Relaxed structures: BaZnVO4

Hydrostatic pressure was applied to BaZnVO4. The atoms and the lattice relaxed at each pressure.

BaZnVO4 (I4mm), at 2.5 GPa, relaxed in LDA (VASP):
{"group": "I4mm", "cell": {"a": 3.755, "c": 13.01}, "sites": [["Ba", "2a", 0, 0, 0.3421], ["O", "2a", 0, 0, 0.1509], ["O", "2a", 0, 0, 0.8674], ["O", "4b", 0, 0.5, 0.0126], ["V", "2a", 0, 0, 0.0105], ["Zn", "2a", 0, 0, 0.6039]]}

BaZnVO4 (I4mm), at 5 GPa, relaxed in LDA (VASP):
{"group": "I4mm", "cell": {"a": 3.732, "c": 12.876}, "sites": [["Ba", "2a", 0, 0, 0.3424], ["O", "2a", 0, 0, 0.1513], ["O", "2a", 0, 0, 0.8649], ["O", "4b", 0, 0.5, 0.012], ["V", "2a", 0, 0, 0.0094], ["Zn", "2a", 0, 0, 0.608]]}

BaZnVO4 (I4mm), at 10 GPa, relaxed in LDA (VASP):
{"group": "I4mm", "cell": {"a": 3.697, "c": 12.61}, "sites": [["Ba", "2a", 0, 0, 0.3435], ["O", "2a", 0, 0, 0.152], ["O", "2a", 0, 0, 0.8598], ["O", "4b", 0, 0.5, 0.011], ["V", "2a", 0, 0, 0.0075], ["Zn", "2a", 0, 0, 0.6152]]}
